Relaxed structures: BaPO3

A uniaxial stress strained BaPO3 along [100]. Positive strain is tensile. The atoms and the rest of the lattice relaxed, so that the only stress is the imposed one.

BaPO3 (P21/c), relaxed in PBEsol (Quantum ESPRESSO):
{"group": "P2_1/c", "cell": {"a": 6.179, "b": 6.79, "c": 9.956, "beta": 123.1}, "sites": [["Ba", "4e", 0.2855, 0.1196, 0.7458], ["O", "4e", 0.1553, 0.5063, 0.7674], ["O", "4e", 0.2311, 0.659, 0.0257], ["O", "4e", 0.4926, 0.7161, 0.4135], ["P", "4e", 0.3496, 0.6059, 0.9281]]}

BaPO3 (P21/c), relaxed in PBE (SIESTA):
{"group": "P2_1/c", "cell": {"a": 6.227, "b": 6.846, "c": 9.969, "beta": 122.36}, "sites": [["Ba", "4e", 0.2815, 0.1196, 0.7456], ["O", "4e", 0.1633, 0.5098, 0.7651], ["O", "4e", 0.2289, 0.6597, 0.0252], ["O", "4e", 0.4985, 0.2146, 0.0828], ["P", "4e", 0.3531, 0.6066, 0.9285]]}

BaPO3 (P21/c), -1.5% uniaxial strain along [100], relaxed in PBEsol (Quantum ESPRESSO):
{"group": "P2_1/c", "cell": {"a": 6.086, "b": 6.819, "c": 9.928, "beta": 122.33}, "sites": [["Ba", "4e", 0.2888, 0.1183, 0.7484], ["O", "4e", 0.1597, 0.5068, 0.7681], ["O", "4e", 0.2254, 0.6585, 0.0246], ["O", "4e", 0.4957, 0.7164, 0.4148], ["P", "4e", 0.35, 0.6058, 0.9287]]}

BaPO3 (P21/c), -1.5% uniaxial strain along [100], relaxed in PBE (SIESTA):
{"group": "P2_1/c", "cell": {"a": 6.134, "b": 6.873, "c": 9.944, "beta": 121.5}, "sites": [["Ba", "4e", 0.2842, 0.118, 0.7482], ["O", "4e", 0.1682, 0.5099, 0.7664], ["O", "4e", 0.2234, 0.6594, 0.0242], ["O", "4e", 0.4954, 0.2151, 0.0817], ["P", "4e", 0.3537, 0.6065, 0.9292]]}

BaPO3 (P21/c), +1.5% uniaxial strain along [100], relaxed in PBEsol (Quantum ESPRESSO):
{"group": "P2_1/c", "cell": {"a": 6.272, "b": 6.762, "c": 9.985, "beta": 123.87}, "sites": [["Ba", "4e", 0.2824, 0.1209, 0.7434], ["O", "4e", 0.1512, 0.5061, 0.7666], ["O", "4e", 0.2366, 0.6595, 0.027], ["O", "4e", 0.4897, 0.7157, 0.4124], ["P", "4e", 0.3492, 0.606, 0.9277]]}

BaPO3 (P21/c), +1.5% uniaxial strain along [100], relaxed in PBE (SIESTA):
{"group": "P2_1/c", "cell": {"a": 6.32, "b": 6.82, "c": 9.996, "beta": 123.21}, "sites": [["Ba", "4e", 0.2789, 0.1212, 0.7431], ["O", "4e", 0.1587, 0.5097, 0.7639], ["O", "4e", 0.2343, 0.66, 0.0262], ["O", "4e", 0.4987, 0.7142, 0.4161], ["P", "4e", 0.3526, 0.6067, 0.9279]]}

BaPO3 (P21/c), +3% uniaxial strain along [100], relaxed in PBEsol (Quantum ESPRESSO):
{"group": "P2_1/c", "cell": {"a": 6.365, "b": 6.735, "c": 10.018, "beta": 124.61}, "sites": [["Ba", "4e", 0.2794, 0.1222, 0.7412], ["O", "4e", 0.1474, 0.506, 0.766], ["O", "4e", 0.2421, 0.6598, 0.0284], ["O", "4e", 0.4867, 0.7152, 0.4114], ["P", "4e", 0.3489, 0.6062, 0.9273]]}

BaPO3 (P21/c), +3% uniaxial strain along [100], relaxed in PBE (SIESTA):
{"group": "P2_1/c", "cell": {"a": 6.414, "b": 6.794, "c": 10.026, "beta": 124.02}, "sites": [["Ba", "4e", 0.2763, 0.1228, 0.7407], ["O", "4e", 0.1544, 0.5098, 0.7628], ["O", "4e", 0.2396, 0.6602, 0.0274], ["O", "4e", 0.4958, 0.7136, 0.4153], ["P", "4e", 0.3522, 0.6069, 0.9274]]}

BaPO3 (P21/c), +3% uniaxial strain along [100], other dimensions held, relaxed in PBEsol (Quantum ESPRESSO):
{"group": "P2_1/c", "cell": {"a": 6.365, "b": 6.79, "c": 10.046, "beta": 123.88}, "sites": [["Ba", "4e", 0.2793, 0.1203, 0.7427], ["O", "4e", 0.1514, 0.5032, 0.7696], ["O", "4e", 0.2409, 0.6578, 0.0287], ["O", "4e", 0.4839, 0.7172, 0.4101], ["P", "4e", 0.3492, 0.6047, 0.9283]]}

BaPO3 (P21/c), +3% uniaxial strain along [100], other dimensions held, relaxed in PBE (SIESTA):
{"group": "P2_1/c", "cell": {"a": 6.414, "b": 6.846, "c": 10.057, "beta": 123.16}, "sites": [["Ba", "4e", 0.2759, 0.1211, 0.7422], ["O", "4e", 0.1592, 0.507, 0.7667], ["O", "4e", 0.2379, 0.6579, 0.0277], ["O", "4e", 0.4931, 0.7153, 0.4142], ["P", "4e", 0.3526, 0.6054, 0.9285]]}
